Computed properties of Si5Ge4Sn (C2)

The starting structure is that of Si (Fd-3m), with 2/5 of the Si replaced by Ge and 1/10 of the Si replaced by Sn in one ordered arrangement.

How was it computed?
Structure relaxed by r2SCAN in our DFT code. Relaxed separately: PBEsol (our DFT code) and the machine-learned potential PET-MAD-S 1.6.

Computing times, on virtual CPUs of a shared AMD EPYC server
Method | k-points | One run
r2SCAN (our DFT code) | 6×6×6 | 89 s on 2 CPUs
r2SCAN (VASP) | 6×6×6 | not given
PBEsol (our DFT code) | 6×6×6 | 98 s on 1 CPU
mBJ (VASP) | 6×6×6 | not given
HSE06 (our DFT code) | 2×2×2 | 45 s on 1 CPU
PET-MAD-S 1.6 | n/a | under 1 s on 1 CPU
One run is the wall time to compute the 10-atom cell from scratch, at fixed geometry with those k-points, plus any analysis of its bands, orbitals and charges, which differs between methods. Semilocal runs correct the energies, forces and stresses of HSE06 (our DFT code) for a coarse k-mesh, and a single run's time leaves them out.

The hardness isn't simulated, but is estimated as 0.151 times the shear modulus, by Teter's empirical rule. In tests on known covalent crystals, that was typically within 20% of the measured hardness, and at times 50% off. It leaves out the hardening of real samples by alloying, dopants and other defects.

Where are the atoms?
The crystal is monoclinic (C2). Its primitive cell in POSCAR format:
Si5Ge4Sn
1.0
6.2877 -2.8206 0.0002
6.2877 2.8206 0.0002
-6.2875 0 6.3106
Si Ge Sn
5 4 1
Direct
0.1522 0.4583 0.9087
0.7268 0.4944 0.8223
0.5056 0.2732 0.1777
0.5417 0.8478 0.0913
0.1085 0.8915 0
0.8684 0.7113 0.3914
0.9446 0.2454 0.289
0.7546 0.0554 0.711
0.2887 0.1316 0.6086
0.359 0.641 0.5

What does the calculation predict?
Formation energy (eV/atom): r2SCAN gives 0.039, PBEsol gives 0.035, PET-MAD-S 1.6 gives 0.035
Bulk modulus (GPa): PBEsol gives 77, PET-MAD-S 1.6 gives 73
Vickers hardness estimate (GPa): PBEsol gives 7.8, PET-MAD-S 1.6 gives 6.8
Shear modulus (GPa): PBEsol gives 52, PET-MAD-S 1.6 gives 45

What is known of its stability?
At 0 K, PBEsol finds no imaginary vibration at the zone centre. In r2SCAN it is unstable against its elements.